Relaxed structures: Mg2TiO4

The crystal structure of Mg2TiO4 was changed from Fd-3m to Pbam or Imma. The composition was held, and the atoms and the lattice relaxed within each structure's symmetry.

Mg2TiO4 (Fd-3m), relaxed in HSE06 (VASP):
{"group": "Fd-3m", "origin": 2, "cell": {"a": 8.367}, "sites": [["Mg", "16c", 0, 0, 0], ["O", "32e", 0.0014, 0.0014, 0.2486], ["Ti", "8b", 0.125, 0.125, 0.625]]}

Mg2TiO4 (Fd-3m), relaxed in SCAN+rVV10 (VASP):
{"group": "Fd-3m", "origin": 2, "cell": {"a": 8.343}, "sites": [["Mg", "16c", 0, 0, 0], ["O", "32e", 0.0023, 0.0023, 0.2477], ["Ti", "8b", 0.125, 0.125, 0.625]]}

Mg2TiO4 (Pbam), relaxed in HSE06 (VASP):
{"group": "Pbam", "cell": {"a": 5.082, "b": 9.515, "c": 2.936}, "sites": [["Mg", "4g", 0.02, 0.29, 0], ["O", "4g", 0.2079, 0.0789, 0], ["O", "4h", 0.2067, 0.8253, 0.5], ["Ti", "2b", 0, 0, 0.5]]}

Mg2TiO4 (Pbam), relaxed in SCAN+rVV10 (VASP):
{"group": "Pbam", "cell": {"a": 5.063, "b": 9.496, "c": 2.934}, "sites": [["Mg", "4g", 0.0218, 0.2904, 0], ["O", "4g", 0.2114, 0.0785, 0], ["O", "4h", 0.2054, 0.8236, 0.5], ["Ti", "2b", 0, 0, 0.5]]}

Mg2TiO4 (Imma), relaxed in HSE06 (VASP):
{"group": "Imma", "cell": {"a": 5.923, "b": 5.96, "c": 8.453}, "sites": [["Mg", "4c", 0.25, 0.25, 0.25], ["Mg", "4e", 0, 0.25, 0.6365], ["O", "8h", 0, 0.0146, 0.2264], ["O", "8i", 0.224, 0.25, 0.0018], ["Ti", "4a", 0, 0, 0]]}

Mg2TiO4 (Imma), relaxed in SCAN+rVV10 (VASP):
{"group": "Imma", "cell": {"a": 5.905, "b": 5.958, "c": 8.421}, "sites": [["Mg", "4c", 0.25, 0.25, 0.25], ["Mg", "4e", 0, 0.25, 0.6358], ["O", "8h", 0, 0.0151, 0.2282], ["O", "8i", 0.2256, 0.25, 0.0023], ["Ti", "4a", 0, 0, 0]]}
